Relaxed structures: CoGaAl2

In CoGaAl2, every Ga atom was replaced by Zn, In or Sn. Each began in the structure of CoGaAl2, and the atoms and the lattice relaxed within its symmetry.

CoGaAl2 (Cmcm), relaxed in HSE03:
{"group": "Cmcm", "cell": {"a": 3.105, "b": 9.086, "c": 7.896}, "sites": [["Al", "8f", 0, 0.3584, 0.0477], ["Co", "4c", 0, 0.241, 0.75], ["Ga", "4c", 0, 0.0457, 0.25]]}

CoZnAl2 (Cmcm), spin-polarized, relaxed in PBEsol:
{"group": "Cmcm", "cell": {"a": 2.906, "b": 9.499, "c": 7.785}, "sites": [["Al", "8f", 0, 0.3614, 0.043], ["Co", "4c", 0, 0.2478, 0.75], ["Zn", "4c", 0, 0.0365, 0.25]]}

CoZnAl2 (Cmcm), spin-polarized, relaxed in r2SCAN+rVV10:
{"group": "Cmcm", "cell": {"a": 2.922, "b": 9.473, "c": 7.766}, "sites": [["Al", "8f", 0, 0.3609, 0.0441], ["Co", "4c", 0, 0.2488, 0.75], ["Zn", "4c", 0, 0.0358, 0.25]]}

CoZnAl2 (Cmcm), spin-polarized, relaxed in HSE03 (doubtful):
{"group": "Cmcm", "cell": {"a": 3.061, "b": 9.334, "c": 7.899}, "sites": [["Al", "8f", 0, 0.3589, 0.051], ["Co", "4c", 0, 0.2509, 0.75], ["Zn", "4c", 0, 0.0373, 0.25]]}

CoInAl2 (Cmcm), relaxed in PBEsol:
{"group": "Cmcm", "cell": {"a": 3.574, "b": 9.14, "c": 7.692}, "sites": [["Al", "8f", 0, 0.3477, 0.0534], ["Co", "4c", 0, 0.2347, 0.75], ["In", "4c", 0, 0.0498, 0.25]]}

CoInAl2 (Cmcm), relaxed in r2SCAN+rVV10:
{"group": "Cmcm", "cell": {"a": 3.698, "b": 9.014, "c": 7.562}, "sites": [["Al", "8f", 0, 0.3446, 0.0565], ["Co", "4c", 0, 0.2352, 0.75], ["In", "4c", 0, 0.0501, 0.25]]}

CoInAl2 (Cmcm), relaxed in HSE03:
{"group": "Cmcm", "cell": {"a": 3.623, "b": 9.13, "c": 7.653}, "sites": [["Al", "8f", 0, 0.345, 0.0563], ["Co", "4c", 0, 0.2354, 0.75], ["In", "4c", 0, 0.0493, 0.25]]}

CoSnAl2 (Cmcm), relaxed in PBEsol:
{"group": "Cmcm", "cell": {"a": 3.704, "b": 8.919, "c": 7.648}, "sites": [["Al", "8f", 0, 0.3494, 0.0511], ["Co", "4c", 0, 0.2301, 0.75], ["Sn", "4c", 0, 0.0554, 0.25]]}

CoSnAl2 (Cmcm), relaxed in r2SCAN+rVV10:
{"group": "Cmcm", "cell": {"a": 3.722, "b": 8.865, "c": 7.639}, "sites": [["Al", "8f", 0, 0.3486, 0.0517], ["Co", "4c", 0, 0.2308, 0.75], ["Sn", "4c", 0, 0.055, 0.25]]}

CoSnAl2 (Cmcm), relaxed in HSE06:
{"group": "Cmcm", "cell": {"a": 3.698, "b": 8.842, "c": 7.701}, "sites": [["Al", "8f", 0, 0.3479, 0.0527], ["Co", "4c", 0, 0.2352, 0.75], ["Sn", "4c", 0, 0.0517, 0.25]]}

CoSnAl2 (Cmcm), relaxed in HSE03:
{"group": "Cmcm", "cell": {"a": 3.703, "b": 8.86, "c": 7.699}, "sites": [["Al", "8f", 0, 0.3479, 0.0526], ["Co", "4c", 0, 0.235, 0.75], ["Sn", "4c", 0, 0.0518, 0.25]]}

CoSnAl2 (Cmcm), held on the lattice of CoGaAl2, relaxed in r2SCAN:
{"group": "Cmcm", "cell": {"a": 3.029, "b": 9.173, "c": 7.948}, "sites": [["Al", "8f", 0, 0.3579, 0.0405], ["Co", "4c", 0, 0.2327, 0.75], ["Sn", "4c", 0, 0.0476, 0.25]]}

CoSnAl2 (Cmcm), held on the lattice of CoGaAl2, relaxed in PBEsol:
{"group": "Cmcm", "cell": {"a": 3.069, "b": 9.112, "c": 7.921}, "sites": [["Al", "8f", 0, 0.3577, 0.0414], ["Co", "4c", 0, 0.2323, 0.75], ["Sn", "4c", 0, 0.0489, 0.25]]}

CoSnAl2 (Cmcm), held on the lattice of CoGaAl2, relaxed in r2SCAN+rVV10:
{"group": "Cmcm", "cell": {"a": 3.009, "b": 9.171, "c": 7.943}, "sites": [["Al", "8f", 0, 0.3581, 0.0401], ["Co", "4c", 0, 0.2327, 0.75], ["Sn", "4c", 0, 0.0473, 0.25]]}

CoSnAl2 (Cmcm), held on the lattice of CoGaAl2, relaxed in HSE03:
{"group": "Cmcm", "cell": {"a": 3.104, "b": 9.087, "c": 7.896}, "sites": [["Al", "8f", 0, 0.3564, 0.0439], ["Co", "4c", 0, 0.2334, 0.75], ["Sn", "4c", 0, 0.049, 0.25]]}
